Relaxed structures: CdSnAs2

One point defect at a time was put into CdSnAs2: As vacancy; Cd-on-As antisite; As-on-Sn antisite. The perfect cell has 32 atoms. Its lattice was held, and the atoms relaxed.

A neutral As vacancy in CdSnAs2 (P-4m2), 32-atom cell, relaxed in r2SCAN (our DFT code):
{"group": "Fmm2", "cell": {"a": 17.119, "b": 17.119, "c": 12.38}, "sites": [["As", "4a", 0, 0, 0.4994], ["As", "8b", 0.25, 0.25, 0.0014], ["As", "8c", 0, 0.2488, 0.506], ["As", "8d", 0.2497, 0, 0.0064], ["As", "16e", 0.1192, 0.1239, 0.2469], ["As", "16e", 0.124, 0.129, 0.7546], ["Cd", "8d", 0.1272, 0, 0.3737], ["Cd", "8d", 0.1381, 0, 0.864], ["Cd", "16e", 0.1221, 0.244, 0.3789], ["Sn", "8c", 0, 0.1092, 0.1008], ["Sn", "8c", 0, 0.1235, 0.6259], ["Sn", "16e", 0.2475, 0.1264, 0.1312]]}

A neutral As vacancy in CdSnAs2 (P-4m2), 32-atom cell, relaxed in PBEsol (our DFT code):
{"group": "Fmm2", "cell": {"a": 17.11, "b": 17.11, "c": 12.232}, "sites": [["As", "4a", 0, 0, 0.4972], ["As", "8b", 0.25, 0.25, 0.4994], ["As", "8c", 0, 0.2499, 0.0049], ["As", "8d", 0.2496, 0, 0.0053], ["As", "16e", 0.1186, 0.1235, 0.2481], ["As", "16e", 0.1239, 0.1293, 0.7562], ["Cd", "8d", 0.1278, 0, 0.3741], ["Cd", "8d", 0.1373, 0, 0.8638], ["Cd", "16e", 0.122, 0.244, 0.3789], ["Sn", "8c", 0, 0.1073, 0.1001], ["Sn", "8c", 0, 0.1239, 0.6255], ["Sn", "16e", 0.2475, 0.1264, 0.1315]]}

A neutral As vacancy in CdSnAs2 (P-4m2), 32-atom cell, relaxed in LDA (CP2K):
{"group": "Fmm2", "cell": {"a": 16.93, "b": 16.93, "c": 12.144}, "sites": [["As", "4a", 0, 0, 0.4981], ["As", "8b", 0.25, 0.25, 0.0005], ["As", "8c", 0, 0.249, 0.5041], ["As", "8d", 0.2494, 0, 0.0047], ["As", "16e", 0.1185, 0.1234, 0.2465], ["As", "16e", 0.1235, 0.1285, 0.7565], ["Cd", "8d", 0.1274, 0, 0.3735], ["Cd", "8d", 0.1318, 0, 0.8701], ["Cd", "16e", 0.1225, 0.244, 0.3781], ["Sn", "8c", 0, 0.1085, 0.0979], ["Sn", "8c", 0, 0.1238, 0.6259], ["Sn", "16e", 0.2479, 0.1258, 0.1316]]}

A neutral Cd-on-As antisite in CdSnAs2 (P-4m2), 32-atom cell, relaxed in r2SCAN (our DFT code):
{"group": "Fmm2", "cell": {"a": 17.119, "b": 17.119, "c": 12.38}, "sites": [["As", "4a", 0, 0, 0.497], ["As", "8b", 0.25, 0.25, 0.5], ["As", "8c", 0, 0.2416, 0.5026], ["As", "8d", 0.2475, 0, 0.0039], ["As", "16e", 0.1231, 0.126, 0.2513], ["As", "16e", 0.1246, 0.1292, 0.7515], ["Cd", "4a", 0, 0, 0.9926], ["Cd", "8d", 0.1273, 0, 0.3739], ["Cd", "8d", 0.139, 0, 0.8563], ["Cd", "16e", 0.124, 0.2473, 0.3801], ["Sn", "8c", 0, 0.1202, 0.6265], ["Sn", "8c", 0, 0.1325, 0.12], ["Sn", "16e", 0.2481, 0.127, 0.1281]]}

A neutral Cd-on-As antisite in CdSnAs2 (P-4m2), 32-atom cell, relaxed in PBEsol (our DFT code):
{"group": "Fmm2", "cell": {"a": 17.11, "b": 17.11, "c": 12.232}, "sites": [["As", "4a", 0, 0, 0.4938], ["As", "8b", 0.25, 0.25, 0.4977], ["As", "8c", 0, 0.2433, 0.5016], ["As", "8d", 0.2467, 0, 0.0031], ["As", "16e", 0.123, 0.1257, 0.2537], ["As", "16e", 0.1244, 0.1296, 0.7524], ["Cd", "4a", 0, 0, 0.988], ["Cd", "8d", 0.1287, 0, 0.375], ["Cd", "8d", 0.1384, 0, 0.8555], ["Cd", "16e", 0.1236, 0.2479, 0.3803], ["Sn", "8c", 0, 0.1203, 0.6256], ["Sn", "8c", 0, 0.1307, 0.1213], ["Sn", "16e", 0.2479, 0.1272, 0.1281]]}

A neutral Cd-on-As antisite in CdSnAs2 (P-4m2), 32-atom cell, relaxed in LDA (CP2K):
{"group": "Fmm2", "cell": {"a": 16.93, "b": 16.93, "c": 12.144}, "sites": [["As", "4a", 0, 0, 0.4948], ["As", "8b", 0.25, 0.25, 0.4987], ["As", "8c", 0, 0.2432, 0.5012], ["As", "8d", 0.2464, 0, 0.0028], ["As", "16e", 0.1233, 0.1258, 0.2531], ["As", "16e", 0.1244, 0.1293, 0.7515], ["Cd", "4a", 0, 0, 0.9926], ["Cd", "8d", 0.1284, 0, 0.3748], ["Cd", "8d", 0.1357, 0, 0.8575], ["Cd", "16e", 0.124, 0.2482, 0.3798], ["Sn", "8c", 0, 0.1207, 0.6251], ["Sn", "8c", 0, 0.1317, 0.1217], ["Sn", "16e", 0.248, 0.1269, 0.1279]]}

A neutral As-on-Sn antisite in CdSnAs2 (P-4m2), 32-atom cell, relaxed in r2SCAN (our DFT code):
{"group": "I-42m", "cell": {"a": 12.105, "c": 12.38}, "sites": [["As", "2a", 0, 0, 0], ["As", "8i", 0.1188, 0.1188, 0.88], ["As", "8i", 0.1259, 0.1259, 0.3751], ["As", "16j", 0.1243, 0.3742, 0.6272], ["Cd", "16j", 0.0014, 0.2479, 0.2485], ["Sn", "2b", 0, 0, 0.5], ["Sn", "4c", 0, 0.5, 0], ["Sn", "8i", 0.2487, 0.2487, 0.0018]]}

A neutral As-on-Sn antisite in CdSnAs2 (P-4m2), 32-atom cell, relaxed in PBEsol (our DFT code):
{"group": "I-42m", "cell": {"a": 12.099, "c": 12.232}, "sites": [["As", "2a", 0, 0, 0], ["As", "8i", 0.1187, 0.1187, 0.8785], ["As", "8i", 0.1259, 0.1259, 0.3734], ["As", "16j", 0.1242, 0.374, 0.6289], ["Cd", "16j", 0.0014, 0.2478, 0.2482], ["Sn", "2b", 0, 0, 0.5], ["Sn", "4c", 0, 0.5, 0], ["Sn", "8i", 0.2487, 0.2487, 0.0017]]}

A neutral As-on-Sn antisite in CdSnAs2 (P-4m2), 32-atom cell, relaxed in LDA (CP2K):
{"group": "I-42m", "cell": {"a": 11.971, "c": 12.144}, "sites": [["As", "2a", 0, 0, 0], ["As", "8i", 0.1198, 0.1198, 0.8781], ["As", "8i", 0.1257, 0.1257, 0.3737], ["As", "16j", 0.1244, 0.3742, 0.6282], ["Cd", "16j", 0.0011, 0.2481, 0.2485], ["Sn", "2b", 0, 0, 0.5], ["Sn", "4c", 0, 0.5, 0], ["Sn", "8i", 0.2491, 0.2491, 0.0015]]}
